YMnNiGe2 (I-4m2)

The starting structure is a calculated one from the Alexandria database (agm005016051).

How was it computed?
The geometry is from PBEsol (VASP, 500 eV cutoff) under symmetry constraints. Single-point runs followed with r2SCAN (GPAW) and LDA (GPAW). Values from the machine-learned potential PET-OMat-S follow a separate relaxation.

Computing times, on virtual CPUs of a shared AMD EPYC server
Method | k-points | One run
PBEsol (VASP) | 10×10×10 | not given
LDA (GPAW) | 10×10×10 | 8.3 min on 4 CPUs
r2SCAN (GPAW) | 10×10×10 | 14 min on 8 CPUs
PET-OMat-S | n/a | under 1 s on 1 CPU
PBEsol+DMFT (w2dynamics) | 12×12×12 | not given
One run is the wall time to compute the 5-atom cell from scratch, at fixed geometry with those k-points, plus any analysis of its bands, orbitals and charges, which differs between methods. DMFT's k-points and times are for primitive cells, which can have fewer atoms, and one run covers its bands and all the iterations of its loop.

The formation energy's elemental references include antiferromagnetic fcc Mn. The density of states is a broadened average over interpolated bands, and can be 20% or more from the value at the Fermi level itself. Bulk YMnNiGe2 was computed with parallel spins. At its relaxed geometry under PBEsol, one antiparallel start ends about 30 meV per magnetic atom higher, and no other order was tried.

Where are the atoms?
{"space_group": "I-4m2 (No. 119)", "abc_angstrom": [3.986, 3.986, 10.187], "angles": [90, 90, 90], "sites": [["Mn", "2d", 0.5, 0, 0.25], ["Ni", "2c", 0, 0.5, 0.25], ["Ge", "4e", 0, 0, 0.3776], ["Y", "2a", 0, 0, 0]]}

What does the calculation predict?
Property | Method and value
Formation energy (eV/atom) | PBEsol gives −0.600, PET-OMat-S gives −0.575
Spin moment per atom (μB) | PBEsol gives 0.61, r2SCAN gives 0.78, LDA gives 0.42
Volume per atom (Å³) | PBEsol gives 16.18, PET-OMat-S gives 16.84
Bulk modulus (GPa) | PET-OMat-S gives 92
Density of states at E_F (states/eV per atom) | PBEsol gives 0.83, r2SCAN gives 0.41, LDA gives 1.02

It has no band gap in PBEsol, and the states at the Fermi level are mainly Mn d and Ni d. Dynamical mean-field theory (PBEsol+DMFT in w2dynamics; U = 6 eV and J = 0.76 eV on Mn d; U = 8.5 eV and J = 0.93 eV on Ni d) describes the paramagnet at 600 K. Such results depend on U and J. The paramagnet is a bad metal, in which d electrons of Mn scatter too strongly to form quasiparticles, so it has no mass enhancement. It has unscreened d moments of up to 2.5 μB.

What is known of its stability?
At 0 K, PET-OMat-S finds no imaginary vibration in a supercell of 40 atoms.